Relaxed structures: ScRhIn5

In ScRhIn5, one Sc atom in 4 was replaced by Y or Nb. All runs used one cell of 28 atoms, in which the atoms and the lattice relaxed.

ScRhIn5 (P4/mmm), relaxed in r2SCAN+SOC:
{"group": "P4/mmm", "cell": {"a": 4.568, "c": 7.3}, "sites": [["In", "1c", 0.5, 0.5, 0], ["In", "4i", 0, 0.5, 0.2952], ["Rh", "1b", 0, 0, 0.5], ["Sc", "1a", 0, 0, 0]]}

Y substituting for Sc in ScRhIn5 (P4/mmm), 1 in 4, relaxed in r2SCAN:
{"group": "I4/mmm", "cell": {"a": 9.167, "c": 14.69}, "sites": [["In", "8h", 0.2471, 0.2471, 0.5], ["In", "16n", 0, 0.2486, 0.3521], ["In", "16n", 0, 0.2531, 0.149], ["Rh", "4d", 0, 0.5, 0.25], ["Rh", "4e", 0, 0, 0.2477], ["Sc", "2b", 0, 0, 0.5], ["Sc", "4c", 0, 0.5, 0], ["Y", "2a", 0, 0, 0]]}

Y substituting for Sc in ScRhIn5 (P4/mmm), 1 in 4, relaxed in PBEsol:
{"group": "I4/mmm", "cell": {"a": 9.105, "c": 14.559}, "sites": [["In", "8h", 0.2473, 0.2473, 0.5], ["In", "16n", 0, 0.2487, 0.3526], ["In", "16n", 0, 0.2529, 0.1484], ["Rh", "4d", 0, 0.5, 0.25], ["Rh", "4e", 0, 0, 0.2479], ["Sc", "2b", 0, 0, 0.5], ["Sc", "4c", 0, 0.5, 0], ["Y", "2a", 0, 0, 0]]}

Y substituting for Sc in ScRhIn5 (P4/mmm), 1 in 4, relaxed in r2SCAN+SOC:
{"group": "I4/mmm", "cell": {"a": 9.163, "c": 14.686}, "sites": [["In", "8h", 0.2471, 0.2471, 0.5], ["In", "16n", 0, 0.2486, 0.352], ["In", "16n", 0, 0.2531, 0.149], ["Rh", "4d", 0, 0.5, 0.25], ["Rh", "4e", 0, 0, 0.2477], ["Sc", "2b", 0, 0, 0.5], ["Sc", "4c", 0, 0.5, 0], ["Y", "2a", 0, 0, 0]]}

Nb substituting for Sc in ScRhIn5 (P4/mmm), 1 in 4, relaxed in r2SCAN:
{"group": "I4/mmm", "cell": {"a": 9.117, "c": 14.502}, "sites": [["In", "8h", 0.2497, 0.2497, 0], ["In", "16n", 0, 0.2477, 0.1464], ["In", "16n", 0, 0.251, 0.3529], ["Nb", "2a", 0, 0, 0], ["Rh", "4d", 0, 0.5, 0.25], ["Rh", "4e", 0, 0, 0.2507], ["Sc", "2b", 0, 0, 0.5], ["Sc", "4c", 0, 0.5, 0]]}

Nb substituting for Sc in ScRhIn5 (P4/mmm), 1 in 4, relaxed in PBEsol:
{"group": "I4/mmm", "cell": {"a": 9.06, "c": 14.382}, "sites": [["In", "8h", 0.2496, 0.2496, 0], ["In", "16n", 0, 0.248, 0.1459], ["In", "16n", 0, 0.2509, 0.3533], ["Nb", "2a", 0, 0, 0], ["Rh", "4d", 0, 0.5, 0.25], ["Rh", "4e", 0, 0, 0.2503], ["Sc", "2b", 0, 0, 0.5], ["Sc", "4c", 0, 0.5, 0]]}

Nb substituting for Sc in ScRhIn5 (P4/mmm), 1 in 4, relaxed in r2SCAN+SOC:
{"group": "I4/mmm", "cell": {"a": 9.112, "c": 14.501}, "sites": [["In", "8h", 0.2495, 0.2495, 0], ["In", "16n", 0, 0.2476, 0.1465], ["In", "16n", 0, 0.2511, 0.353], ["Nb", "2a", 0, 0, 0], ["Rh", "4d", 0, 0.5, 0.25], ["Rh", "4e", 0, 0, 0.251], ["Sc", "2b", 0, 0, 0.5], ["Sc", "4c", 0, 0.5, 0]]}
